Relaxed structures: ZrTe2

In ZrTe2, one Te atom in 16 (site 2 of 2) was replaced by As or Sb. All runs used one cell of 24 atoms, in which the atoms and the lattice relaxed.

As substituting for Te (site 2 of 2) in ZrTe2 (P63mc), 1 in 16, relaxed in r2SCAN+D3(BJ) (VASP):
{"group": "P3m1", "cell": {"a": 7.942, "c": 13.543}, "sites": [["As", "1a", 0, 0, 0.6115], ["Te", "1b", "1/3", "2/3", 0.3739], ["Te", "1b", "1/3", "2/3", 0.8685], ["Te", "1c", "2/3", "1/3", 0.1303], ["Te", "3d", 0.167, 0.334, 0.1304], ["Te", "3d", 0.3324, 0.1662, 0.8679], ["Te", "3d", 0.336, 0.168, 0.3685], ["Te", "3d", 0.5004, 0.0008, 0.6318], ["Zr", "1a", 0, 0, 0], ["Zr", "1c", "2/3", "1/3", 0.5018], ["Zr", "3d", 0.1603, 0.3207, 0.5045], ["Zr", "3d", 0.5002, 0.0004, 0.9995]]}

As substituting for Te (site 2 of 2) in ZrTe2 (P63mc), 1 in 16, relaxed in rev-vdW-DF2 (VASP):
{"group": "P3m1", "cell": {"a": 7.854, "c": 13.511}, "sites": [["As", "1a", 0, 0, 0.6155], ["Te", "1b", "1/3", "2/3", 0.3711], ["Te", "1b", "1/3", "2/3", 0.8653], ["Te", "1c", "2/3", "1/3", 0.1333], ["Te", "3d", 0.1671, 0.3341, 0.1333], ["Te", "3d", 0.3323, 0.1662, 0.8645], ["Te", "3d", 0.3355, 0.1678, 0.3659], ["Te", "3d", 0.5004, 0.0008, 0.6345], ["Zr", "1a", 0, 0, 0.9999], ["Zr", "1c", "2/3", "1/3", 0.5018], ["Zr", "3d", 0.1608, 0.3216, 0.5046], ["Zr", "3d", 0.5003, 0.0006, 0.9994]]}

Sb substituting for Te (site 2 of 2) in ZrTe2 (P63mc), 1 in 16, relaxed in r2SCAN+D3(BJ) (VASP):
{"group": "P3m1", "cell": {"a": 7.954, "c": 13.6}, "sites": [["Sb", "1a", 0, 0, 0.6325], ["Te", "1b", "1/3", "2/3", 0.3706], ["Te", "1b", "1/3", "2/3", 0.8686], ["Te", "1c", "2/3", "1/3", 0.1292], ["Te", "3d", 0.1672, 0.3344, 0.1296], ["Te", "3d", 0.3316, 0.1658, 0.8686], ["Te", "3d", 0.3342, 0.1671, 0.3688], ["Te", "3d", 0.5007, 0.0013, 0.6301], ["Zr", "1a", 0, 0, 0.001], ["Zr", "1c", "2/3", "1/3", 0.5005], ["Zr", "3d", 0.1648, 0.3295, 0.501], ["Zr", "3d", 0.5002, 0.0004, 0.9991]]}

Sb substituting for Te (site 2 of 2) in ZrTe2 (P63mc), 1 in 16, relaxed in rev-vdW-DF2 (VASP):
{"group": "P3m1", "cell": {"a": 7.866, "c": 13.555}, "sites": [["Sb", "1a", 0, 0, 0.6362], ["Te", "1b", "1/3", "2/3", 0.3678], ["Te", "1b", "1/3", "2/3", 0.8653], ["Te", "1c", "2/3", "1/3", 0.1321], ["Te", "3d", 0.1672, 0.3345, 0.1325], ["Te", "3d", 0.3312, 0.1656, 0.8652], ["Te", "3d", 0.3337, 0.1669, 0.3661], ["Te", "3d", 0.5006, 0.0012, 0.6331], ["Zr", "1a", 0, 0, 0.0011], ["Zr", "1c", "2/3", "1/3", 0.5005], ["Zr", "3d", 0.1652, 0.3304, 0.5011], ["Zr", "3d", 0.5002, 0.0004, 0.9989]]}
